In5GaP5As (P3m1)

The starting structure is that of InP (F-43m), with 1/6 of the In replaced by Ga and 1/6 of the P replaced by As in one ordered arrangement.

Method
The geometry is from r2SCAN (our DFT code, 500 eV cutoff) under symmetry constraints. Single-point runs followed with the hybrid HSE06 (VASP). Values from PBEsol (our DFT code) follow a separate relaxation.

Computing times, on virtual CPUs of a shared AMD EPYC server
Method | k-points | One run
r2SCAN (our DFT code) | 7×7×1 | 46 s on 1 CPU
PBEsol (our DFT code) | 7×7×1 | 40 s on 1 CPU
TASK (VASP) | 7×7×1 | not given
r2SCAN+SOC (our DFT code) | 7×7×1 | 68 s on 2 CPUs
PBEsol0 (VASP) | 4×4×1 | not given
HSE06 (VASP) | 4×4×1 | not given
One run is the wall time to compute the 12-atom cell from scratch, at fixed geometry with those k-points, plus any analysis of its bands, orbitals and charges, which differs between methods.

The formation energy's elemental references include orthorhombic P.

Structure
The crystal is trigonal (P3m1). Its primitive cell in extended XYZ format, in Å:
12
Lattice="0 -3.5917 2.0736 0 3.5917 2.0736 -20.3599 0 0" pbc="T T T"
P -2.705 0 0
P -5.756 1.197 2.074
P -9.173 -1.197 2.074
P -16.204 1.197 2.074
P -19.628 -1.197 2.074
Ga -3.395 1.197 2.074
As -12.672 0 0
In -0.141 0 0
In -6.62 -1.197 2.074
In -10.043 0 0
In -13.656 1.197 2.074
In -17.076 -1.197 2.074

Stability
At 0 K, r2SCAN finds no imaginary vibration at the zone centre.

Properties
Band gap (eV): r2SCAN gives 0.53, HSE06 gives 0.93, PBEsol gives 0.13
Formation energy (eV/atom): r2SCAN gives −0.374, PBEsol gives −0.213
Volume per atom (Å³): r2SCAN gives 25.27, PBEsol gives 24.94
Bulk modulus (GPa): PBEsol gives 67

In r2SCAN the gap is direct; the valence edge is mainly As p and P p; the conduction edge is mainly Ga s and P s. The hybrid PBEsol0 in the program VASP disagrees on the band gap, giving 1.52 eV.